Ta3Ni (Pm-3n)

Ta3Ni was built from Ta3Ru (Pm-3n) by replacing Ru by Ni.

Structure relaxed by r2SCAN in the program VASP. Relaxed separately: the hybrid HSE06 (VASP), PBEsol (VASP) and the machine-learned potential PET-OMat-S.

Computing times, on virtual CPUs of a shared Intel Xeon server
Method | k-points | One run
r2SCAN (VASP) | 8×8×8 | not given
r2SCAN (GPAW) | 8×8×8 | 12 min on 8 CPUs
PBEsol (VASP) | 8×8×8 | not given
LAK (VASP) | 8×8×8 | not given
OFR2 (VASP) | 8×8×8 | not given
HSE06 (VASP) | 6×6×6 | not given
HSE03 (VASP) | 6×6×6 | not given
PET-OMat-S | n/a | under 1 s on 1 CPU
PBEsol+DMFT (w2dynamics) | 10×10×10 | not given
One run is the wall time to compute the 8-atom cell from scratch, at fixed geometry with those k-points, plus any analysis of its bands, orbitals and charges, which differs between methods. HSE06 (VASP) takes its exact exchange from every second k-point along each axis. HSE03 (VASP) takes its exact exchange from every second k-point along each axis. DMFT's k-points and times are for primitive cells, which can have fewer atoms, and one run covers its bands and all the iterations of its loop.

The properties listed below are for a state with no moment on Ni. HSE06 tends to make a metal's bands too wide and its moments too large, so a GGA is often nearer to measurement. The density of states is a broadened average over interpolated bands, and can be 20% or more from the value at the Fermi level itself. A review of the runs doubts the density of states, as the average over energy may be far from the value at the Fermi level itself, and can even change the other way.

The crystal is cubic (Pm-3n). Its primitive cell in extended XYZ format, in Å:
8
Lattice="5.0705 0 0 0 5.0705 0 0 0 5.0705" pbc="T T T"
Ni 0 0 0
Ni 2.535 2.535 2.535
Ta 1.268 0 2.535
Ta 3.803 0 2.535
Ta 2.535 3.803 0
Ta 2.535 1.268 0
Ta 0 2.535 3.803
Ta 0 2.535 1.268

Property | Method and value
Formation energy (eV/atom) | r2SCAN gives −0.065, HSE06 gives −0.044, PBEsol gives −0.072, PET-OMat-S gives −0.070
Volume per atom (Å³) | r2SCAN gives 16.29, HSE06 gives 16.17, PBEsol gives 16.00, PET-OMat-S gives 16.45
Bulk modulus (GPa) | r2SCAN gives 217, PBEsol gives 219, PET-OMat-S gives 192
Density of states at E_F (states/eV per atom) | r2SCAN gives 0.91, HSE06 gives 0.59, PBEsol gives 0.98
Shear modulus (GPa) | r2SCAN gives 103, PBEsol gives 102, PET-OMat-S gives 79
Debye temperature from elasticity (K) | r2SCAN gives 339, PBEsol gives 337, PET-OMat-S gives 298
Highest phonon at Γ (cm⁻¹) | PBEsol gives 273, PET-OMat-S gives 259

It has no band gap in r2SCAN, and the states at the Fermi level are mainly Ta d and Ni d. It has none in HSE06 or HSE03 either. Dynamical mean-field theory (PBEsol+DMFT in w2dynamics; U = 8.5 eV and J = 0.93 eV on Ni d) describes the paramagnet at 600 K. Such results depend on U and J. The paramagnet is a Fermi liquid. It has a mass enhancement of 1.1 and no large unscreened d moment.

At 0 K, PBEsol finds no imaginary vibration at the zone centre.